Crystal record: V2CuGa (Ama2)

This crystal was modelled from V2FeGa (Ama2) by replacing Fe by Cu.

VASP relaxed the cell in r2SCAN, with PBE PAW potentials (V_sv, Cu, Ga_d), a 500 eV cutoff, Gaussian smearing of 0.1 eV. That geometry also served for WC (GPAW). A copy was also relaxed with PBEsol (VASP) and the machine-learned potential MACE-MPA-0.

Computing times, on virtual CPUs of a shared Intel Xeon server
Method | k-points | One run
r2SCAN (VASP) | 9×9×9 | not given
r2SCAN (GPAW) | 9×9×9 | 3.9 min on 8 CPUs
PBEsol (VASP) | 9×9×9 | not given
WC (GPAW) | 9×9×9 | 2.8 min on 4 CPUs
TASK (VASP) | 9×9×9 | not given
MACE-MPA-0 | n/a | under 1 s on 1 CPU
One run is the wall time to compute the 8-atom cell from scratch, at fixed geometry with those k-points, plus any analysis of its bands, orbitals and charges, which differs between methods.

The density of states is a broadened average over interpolated bands, and can be 20% or more from the value at the Fermi level itself.

The crystal is orthorhombic (Ama2). Its primitive cell in fractional coordinates:
a, b, c = 4.474, 4.869, 4.869 Å; α, β, γ = 89.09°, 90°, 90°
V 0 0.0101 0.0101
V 0.5 0.0101 0.0101
V 0.25 0.4643 0.2557
V 0.75 0.2557 0.4643
Cu 0.25 0.4964 0.7497
Cu 0.75 0.7497 0.4964
Ga 0.25 0.9769 0.5073
Ga 0.75 0.5073 0.9769

At 0 K, MACE-MPA-0 finds no imaginary vibration in a supercell of 64 atoms.

Formation energy (eV/atom): r2SCAN gives −0.014, PBEsol gives −0.012, MACE-MPA-0 gives 0.015
Volume per atom (Å³): r2SCAN gives 13.26, PBEsol gives 13.05, MACE-MPA-0 gives 13.37
Bulk modulus (GPa): MACE-MPA-0 gives 120
Density of states at E_F (states/eV per atom): r2SCAN gives 0.86, PBEsol gives 0.94, WC gives 0.95

It has no band gap in r2SCAN, and the states at the Fermi level are mainly V d.